Computed properties of In4PAs3 (Cmm2)

The starting structure is that of InAs (F-43m), with 1/4 of the As replaced by P in one ordered arrangement.

The DFT code relaxed the cell in PBE, with the DFT code's soft PAW datasets, plane waves to 420 eV, Gaussian smearing of 0.02 eV. That geometry also served for the hybrid HSEsol. A copy was also relaxed with the machine-learned potential PET-OMAD-S+D3(BJ).

Computing times, on virtual CPUs of a shared Intel Xeon (Granite Rapids) server
Method | k-points | One run
PBE | 3×3×4 | 3.2 min on 1 CPU
r2SCAN+D3(BJ)-ATM | 3×3×4 | 76 s on 2 CPUs
HSEsol | 2×2×2 | 3.5 min on 4 CPUs
PET-OMAD-S+D3(BJ) | n/a | under 1 s on 1 CPU
One run is the wall time to compute the 16-atom cell from scratch, at fixed geometry with those k-points, plus any analysis of its bands, orbitals and charges, which differs between methods.

The formation energy's elemental references include orthorhombic P.

Method | Band gap (eV) | Formation energy (eV/atom) | Volume per atom (Å³) | Bulk modulus (GPa)
PBE | 0.00 | −0.237 | 28.80 | 51
HSEsol | 0.27 | n/a | n/a | n/a
PET-OMAD-S+D3(BJ) | n/a | −0.131 | 26.66 | 62

It has no band gap in PBE. r2SCAN+D3(BJ)-ATM in a DFT program disagrees on the formation energy, giving −0.369 eV/atom.

The measured band gap is 0.611 eV at 0 K (Wei, 2011; on samples of about this composition whose sites are disordered), while HSEsol gives 0.27 eV.

At 0 K, PBE finds no imaginary vibration at the zone centre.

data_In4PAs3
_symmetry_space_group_name_H-M 'Cmm2'
_symmetry_Int_Tables_number 35
_cell_length_a 8.679
_cell_length_b 17.33
_cell_length_c 6.126
_cell_angle_alpha 90
_cell_angle_beta 90
_cell_angle_gamma 90
loop_
_atom_site_label
_atom_site_fract_x
_atom_site_fract_y
_atom_site_fract_z
P1 0 0.3751 0.0006
As1 0.2548 0 0.5002
As2 0 0.125 0.9998
As3 0.25 0.25 0.5003
In1 0.2552 0.125 0.2455
In2 0 0 0.7429
In3 0 0.2525 0.7544
In4 0 0.5 0.7646